Crystal record: Co3Pd5 (P4/mmm)

The starting structure is a calculated one from the Alexandria database (agm005535436).

How was it computed?
The geometry is from PBEsol (VASP, 450 eV cutoff) under symmetry constraints. Single-point runs followed with the hybrid HSE06 (our DFT code).

Computing times, on virtual CPUs of a shared AMD EPYC server
Method | k-points | One run
PBEsol (VASP) | 14×14×3 | not given
TM (VASP) | 14×14×3 | not given
r2SCAN (our DFT code) | 14×14×3 | 75 s on 1 CPU
HSE06 (our DFT code) | 11×11×3 | 51 s on 12 CPUs
PBEsol+DMFT (w2dynamics) | 14×14×2 | not given
One run is the wall time to compute the 8-atom cell from scratch, at fixed geometry with those k-points, plus any analysis of its bands, orbitals and charges, which differs between methods. DMFT's k-points and times are for primitive cells, which can have fewer atoms, and one run covers its bands and all the iterations of its loop.

The anisotropy is the energy with the spins across an axis, as a mean over such directions, less that with them along it. Here that axis is the crystal's main axis of symmetry. It is the spin-orbit part alone, with no dipolar or shape energy, for a perfectly ordered crystal at 0 K, from the magnetic force theorem on a finer k-mesh than the one listed (in the first method, 24×24×5). In tests on 17 metals, PBEsol gave the measured sign for 16, but came within a factor of two for only 10. HSE06 tends to make a metal's bands too wide and its moments too large, so a GGA is often nearer to measurement. Bulk Co3Pd5 was computed with parallel spins. At its relaxed geometry under PBEsol, the lower of two antiparallel starts ends about 15 meV per magnetic atom higher, and no other order was tried.

What does the calculation predict?
Method | Formation energy (eV/atom) | Spin moment per atom (μB) | Volume per atom (Å³) | Magnetocrystalline anisotropy (positive for an easy axis), in meV/atom
PBEsol | 0.031 | 0.93 | 13.15 | −0.063
HSE06 | n/a | 1.03 | n/a | n/a

It has no band gap in PBEsol, and the states at the Fermi level are mainly Co d and Pd d. It has none in HSE06 either. r2SCAN in our DFT code disagrees on the magnetocrystalline anisotropy (positive for an easy axis), giving 0.097 meV/atom. Dynamical mean-field theory (PBEsol+DMFT in w2dynamics; U = 7.3 eV and J = 0.88 eV on Co d; U = 5.1 eV and J = 0.7 eV on Pd d) describes the paramagnet at 600 K. Such results depend on U and J. The paramagnet is a bad metal, in which d electrons of Co scatter too strongly to form quasiparticles, so it has no mass enhancement. It has unscreened d moments of up to 1.9 μB.

What is known of its stability?
At 0 K, PBEsol finds no imaginary vibration at the zone centre. In PBEsol it is unstable against its elements.

Where are the atoms?
data_Co3Pd5
_symmetry_space_group_name_H-M 'P4/mmm'
_symmetry_Int_Tables_number 123
_cell_length_a 2.666
_cell_length_b 2.666
_cell_length_c 14.81
_cell_angle_alpha 90
_cell_angle_beta 90
_cell_angle_gamma 90
loop_
_atom_site_label
_atom_site_fract_x
_atom_site_fract_y
_atom_site_fract_z
Co1 0 0 0
Co2 0.5 0.5 0.377
Pd1 0 0 0.5
Pd2 0 0 0.2589
Pd3 0.5 0.5 0.1192